Relaxed structures: TaMoSe4

Biaxial strain was applied to TaMoSe4 in the (0001) plane. Positive strain is tensile. The atoms and the rest of the lattice relaxed, so that the only stress is the imposed one.

TaMoSe4 (P-6m2), -1.2% biaxial strain in the (0001) plane, relaxed in rev-vdW-DF2 (VASP):
{"group": "P-6m2", "cell": {"a": 3.337, "c": 12.996}, "sites": [["Mo", "1a", 0, 0, 0], ["Se", "2g", 0, 0, 0.3675], ["Se", "2h", "1/3", "2/3", 0.1281], ["Ta", "1d", "1/3", "2/3", 0.5]]}

TaMoSe4 (P-6m2), +1.2% biaxial strain in the (0001) plane, relaxed in rev-vdW-DF2 (VASP):
{"group": "P-6m2", "cell": {"a": 3.418, "c": 12.874}, "sites": [["Mo", "1a", 0, 0, 0], ["Se", "2g", 0, 0, 0.3685], ["Se", "2h", "1/3", "2/3", 0.1272], ["Ta", "1d", "1/3", "2/3", 0.5]]}

TaMoSe4 (P-6m2), +2.4% biaxial strain in the (0001) plane, relaxed in rev-vdW-DF2 (VASP):
{"group": "P-6m2", "cell": {"a": 3.458, "c": 12.809}, "sites": [["Mo", "1a", 0, 0, 0], ["Se", "2g", 0, 0, 0.3689], ["Se", "2h", "1/3", "2/3", 0.1268], ["Ta", "1d", "1/3", "2/3", 0.5]]}

TaMoSe4 (P-6m2), +2.4% biaxial strain in the (0001) plane, other dimensions held, relaxed in rev-vdW-DF2 (VASP):
{"group": "P-6m2", "cell": {"a": 3.458, "c": 12.9}, "sites": [["Mo", "1a", 0, 0, 0], ["Se", "2g", 0, 0, 0.3698], ["Se", "2h", "1/3", "2/3", 0.126], ["Ta", "1d", "1/3", "2/3", 0.5]]}
